Ag2ClF (P4/mmm)

Ag2ClF was derived from LiF (Fm-3m) by replacing 50% of the F by Cl in an ordered pattern, then replacing Li by Ag.

Method
We optimised the atoms and lattice with plane-wave PBE in VASP, keeping the symmetry. We then ran the hybrid r2SCANh (VASP) and r2SCAN (GPAW) on the result. For comparison we relaxed it with the machine-learned potential PET-MAD-S 1.6.

Computing times, on virtual CPUs of a shared server
Method | k-points | One run
PBE (VASP) | 8×8×6 | not given
r2SCAN (GPAW) | 8×8×6 | 1.8 min on 4 CPUs
r2SCANh (VASP) | 4×4×3 | not given
PET-MAD-S 1.6 | n/a | under 1 s on 1 CPU
One run is the wall time to compute the 4-atom cell from scratch, at fixed geometry with those k-points, plus any analysis of its bands, orbitals and charges, which differs between methods.

A machine-learned potential finds that this structure, once disturbed, distorts and gains at least 17 meV per atom.

Structure
Tetragonal, P4/mmm (No. 123), with a = 3.840 Å, c = 5.126 Å
Ag 1a (0, 0, 0), 1d (1/2, 1/2, 1/2)
Cl 1b (0, 0, 1/2)
F 1c (1/2, 1/2, 0)

Properties
Property | Method and value
Band gap (eV) | PBE gives 0.34, r2SCANh gives 1.59, r2SCAN gives 0.77
Formation energy (eV/atom) | PBE gives −0.681, PET-MAD-S 1.6 gives −0.866
Volume per atom (Å³) | PBE gives 18.89, PET-MAD-S 1.6 gives 18.22
Bulk modulus (GPa) | PBE gives 47
Harmonic-mean electron mass (m_e) | PBE gives 0.327
Harmonic-mean hole mass (m_e) | PBE gives 0.68
Mean electronic permittivity | PBE gives 4.63
Shear modulus (GPa) | PBE gives 6
Debye temperature from elasticity (K) | PBE gives 127

In PBE the gap is indirect; the valence edge is mainly Ag d and Cl p; the conduction edge is mainly Ag s. LDA in the program GPAW disagrees on the volume per atom, giving 16.46 Å³. Local-orbital LDA in the program SIESTA disagrees on the volume per atom, giving 16.65 Å³.

Stability
At 0 K, PBE finds it unstable, with imaginary vibration at the zone centre (down to 32i cm⁻¹).